HfWSe8 (P422)

This crystal was derived from HfWTe8 (P422; itself made from NbTe4 by substitution) by replacing Te by Se.

Method
We optimised the atoms and lattice with plane-wave PBE in GPAW, keeping the symmetry. For comparison we relaxed it with the machine-learned potential MACE-MPA-0 and RPBE (VASP).

Computing times, on virtual CPUs of a shared server
Method | k-points | One run
PBE (GPAW) | 5×5×4 | 71 s on 2 CPUs
RPBE (VASP) | 5×5×4 | not given
revTPSS (VASP) | 5×5×4 | not given
MACE-MPA-0 | n/a | under 1 s on 1 CPU
One run is the wall time to compute the 10-atom cell from scratch, at fixed geometry with those k-points, plus any analysis of its bands, orbitals and charges, which differs between methods.

The density of states is a broadened average over interpolated bands, and can be 20% or more from the value at the Fermi level itself.

Properties
Property | PBE | MACE-MPA-0 | RPBE
Formation energy (eV/atom) | −0.473 | −0.479 | −0.365
Volume per atom (Å³) | 23.37 | 23.72 | 24.30
Bulk modulus (GPa) | n/a | 43 | n/a
Density of states at E_F (states/eV per atom) | 0.29 | n/a | 0.31
Highest phonon at Γ (cm⁻¹) | n/a | 198 | n/a

It has no band gap in PBE, and the states at the Fermi level are mainly W d and Se p.

Stability
At 0 K, local-orbital PBE in the program SIESTA finds no imaginary vibration at the zone centre.

Structure
The crystal is tetragonal (P422). Its primitive cell in extended XYZ format, in Å:
10
Lattice="5.9741 0 0 0 5.9741 0 0 0 6.5483" pbc="T T T"
Se 1.992 5.165 1.549
Se 0.809 3.982 4.999
Se 5.165 1.992 4.999
Se 1.992 0.809 4.999
Se 5.165 3.982 1.549
Se 3.982 0.809 1.549
Se 0.809 1.992 1.549
Se 3.982 5.165 4.999
Hf 0 0 3.274
W 0 0 0